Relaxed structures: In2GaAlN4

Biaxial strain was applied to In2GaAlN4 in the (001) plane. Positive strain is tensile. The atoms and the rest of the lattice relaxed, so that the only stress is the imposed one.

In2GaAlN4 (P-42m), relaxed in MS-B86bl (VASP):
{"group": "P-42m", "cell": {"a": 4.712, "c": 4.799}, "sites": [["Al", "1b", 0.5, 0.5, 0.5], ["Ga", "1c", 0, 0, 0.5], ["In", "2e", 0, 0.5, 0], ["N", "4n", 0.2554, 0.2554, 0.2862]]}

In2GaAlN4 (P-42m), -1% biaxial strain in the (001) plane, relaxed in r2SCAN (VASP):
{"group": "P-42m", "cell": {"a": 4.644, "c": 4.817}, "sites": [["Al", "1b", 0.5, 0.5, 0.5], ["Ga", "1c", 0, 0, 0.5], ["In", "2e", 0, 0.5, 0], ["N", "4n", 0.2561, 0.2561, 0.2849]]}

In2GaAlN4 (P-42m), -1% biaxial strain in the (001) plane, relaxed in PBEsol (Quantum ESPRESSO):
{"group": "P-42m", "cell": {"a": 4.638, "c": 4.797}, "sites": [["Al", "1b", 0.5, 0.5, 0.5], ["Ga", "1c", 0, 0, 0.5], ["In", "2e", 0, 0.5, 0], ["N", "4n", 0.2553, 0.2553, 0.2836]]}

In2GaAlN4 (P-42m), -1% biaxial strain in the (001) plane, relaxed in MS-B86bl (VASP):
{"group": "P-42m", "cell": {"a": 4.665, "c": 4.854}, "sites": [["Al", "1b", 0.5, 0.5, 0.5], ["Ga", "1c", 0, 0, 0.5], ["In", "2e", 0, 0.5, 0], ["N", "4n", 0.2554, 0.2554, 0.2858]]}

In2GaAlN4 (P-42m), -2% biaxial strain in the (001) plane, relaxed in r2SCAN (VASP):
{"group": "P-42m", "cell": {"a": 4.597, "c": 4.87}, "sites": [["Al", "1b", 0.5, 0.5, 0.5], ["Ga", "1c", 0, 0, 0.5], ["In", "2e", 0, 0.5, 0], ["N", "4n", 0.2561, 0.2561, 0.2845]]}

In2GaAlN4 (P-42m), -2% biaxial strain in the (001) plane, relaxed in PBEsol (Quantum ESPRESSO):
{"group": "P-42m", "cell": {"a": 4.591, "c": 4.852}, "sites": [["Al", "1b", 0.5, 0.5, 0.5], ["Ga", "1c", 0, 0, 0.5], ["In", "2e", 0, 0.5, 0], ["N", "4n", 0.2554, 0.2554, 0.2832]]}

In2GaAlN4 (P-42m), -2% biaxial strain in the (001) plane, relaxed in MS-B86bl (VASP):
{"group": "P-42m", "cell": {"a": 4.618, "c": 4.903}, "sites": [["Al", "1b", 0.5, 0.5, 0.5], ["Ga", "1c", 0, 0, 0.5], ["In", "2e", 0, 0.5, 0], ["N", "4n", 0.2555, 0.2555, 0.2853]]}

In2GaAlN4 (P-42m), -3% biaxial strain in the (001) plane, relaxed in r2SCAN (VASP):
{"group": "P-42m", "cell": {"a": 4.551, "c": 4.921}, "sites": [["Al", "1b", 0.5, 0.5, 0.5], ["Ga", "1c", 0, 0, 0.5], ["In", "2e", 0, 0.5, 0], ["N", "4n", 0.2562, 0.2562, 0.2841]]}

In2GaAlN4 (P-42m), -3% biaxial strain in the (001) plane, relaxed in PBEsol (Quantum ESPRESSO):
{"group": "P-42m", "cell": {"a": 4.544, "c": 4.904}, "sites": [["Al", "1b", 0.5, 0.5, 0.5], ["Ga", "1c", 0, 0, 0.5], ["In", "2e", 0, 0.5, 0], ["N", "4n", 0.2554, 0.2554, 0.2828]]}

In2GaAlN4 (P-42m), -3% biaxial strain in the (001) plane, relaxed in MS-B86bl (VASP):
{"group": "P-42m", "cell": {"a": 4.571, "c": 4.952}, "sites": [["Al", "1b", 0.5, 0.5, 0.5], ["Ga", "1c", 0, 0, 0.5], ["In", "2e", 0, 0.5, 0], ["N", "4n", 0.2555, 0.2555, 0.2849]]}

In2GaAlN4 (P-42m), -3% biaxial strain in the (001) plane, other dimensions held, relaxed in r2SCAN (VASP):
{"group": "P-42m", "cell": {"a": 4.551, "c": 4.762}, "sites": [["Al", "1b", 0.5, 0.5, 0.5], ["Ga", "1c", 0, 0, 0.5], ["In", "2e", 0, 0.5, 0], ["N", "4n", 0.2561, 0.2561, 0.2854]]}

In2GaAlN4 (P-42m), -3% biaxial strain in the (001) plane, other dimensions held, relaxed in PBEsol (Quantum ESPRESSO):
{"group": "P-42m", "cell": {"a": 4.544, "c": 4.741}, "sites": [["Al", "1b", 0.5, 0.5, 0.5], ["Ga", "1c", 0, 0, 0.5], ["In", "2e", 0, 0.5, 0], ["N", "4n", 0.2553, 0.2553, 0.284]]}

In2GaAlN4 (P-42m), -3% biaxial strain in the (001) plane, other dimensions held, relaxed in MS-B86bl (VASP):
{"group": "P-42m", "cell": {"a": 4.571, "c": 4.799}, "sites": [["Al", "1b", 0.5, 0.5, 0.5], ["Ga", "1c", 0, 0, 0.5], ["In", "2e", 0, 0.5, 0], ["N", "4n", 0.2553, 0.2553, 0.2862]]}
